Relaxed structures: SrCd2PSb

In SrCd2PSb, every Sr atom was replaced by Ca, Ba or Eu. Each began in the structure of SrCd2PSb, and the atoms and the lattice relaxed within its symmetry.

CaCd2PSb (P3m1), held on the lattice of SrCd2PSb, relaxed in PBEsol (VASP):
{"group": "P3m1", "cell": {"a": 4.513, "c": 7.489}, "sites": [["Ca", "1c", "2/3", "1/3", 0.9767], ["Cd", "1a", 0, 0, 0.3858], ["Cd", "1b", "1/3", "2/3", 0.6441], ["P", "1a", 0, 0, 0.7551], ["Sb", "1b", "1/3", "2/3", 0.2382]]}
